Nb6CN2 (P312)

This crystal was built from Ta6CN2 (P312; itself made from Ta2N by substitution) by replacing Ta by Nb.

Structure relaxed by PBEsol in the program Quantum ESPRESSO. Relaxed separately: the machine-learned potential PET-MAD-S 1.6.

Computing times, on virtual CPUs of a shared server
Method | k-points | One run
PBEsol (Quantum ESPRESSO) | 7×7×7 | 2.4 min on 4 CPUs
r2SCAN (VASP) | 7×7×7 | not given
PET-MAD-S 1.6 | n/a | under 1 s on 1 CPU
One run is the wall time to compute the 9-atom cell from scratch, at fixed geometry with those k-points, plus any analysis of its bands, orbitals and charges, which differs between methods.

The density of states is a broadened average over interpolated bands, and can be 20% or more from the value at the Fermi level itself. The formation energy's elemental references include diamond-cubic C.

Method | Formation energy (eV/atom) | Volume per atom (Å³) | Bulk modulus (GPa) | Density of states at E_F (states/eV per atom)
PBEsol | −0.945 | 13.32 | n/a | 0.34
PET-MAD-S 1.6 | −0.915 | 13.71 | 217 | n/a

It has no band gap in PBEsol, and the states at the Fermi level are mainly Nb d.

At 0 K, PET-MAD-S 1.6 finds no imaginary vibration in a supercell of 72 atoms.

The crystal is trigonal (P312). Its primitive cell in extended XYZ format, in Å:
9
Lattice="5.3014 0 0 -2.6507 4.5911 0 0 0 4.9251" pbc="T T T"
C 0 3.061 2.463
N 2.651 1.53 2.463
N 0 0 0
Nb 1.77 3.048 3.704
Nb 4.406 1.535 3.704
Nb 1.777 0.008 3.704
Nb 0.896 1.535 1.221
Nb 3.532 3.048 1.221
Nb 3.524 0.008 1.221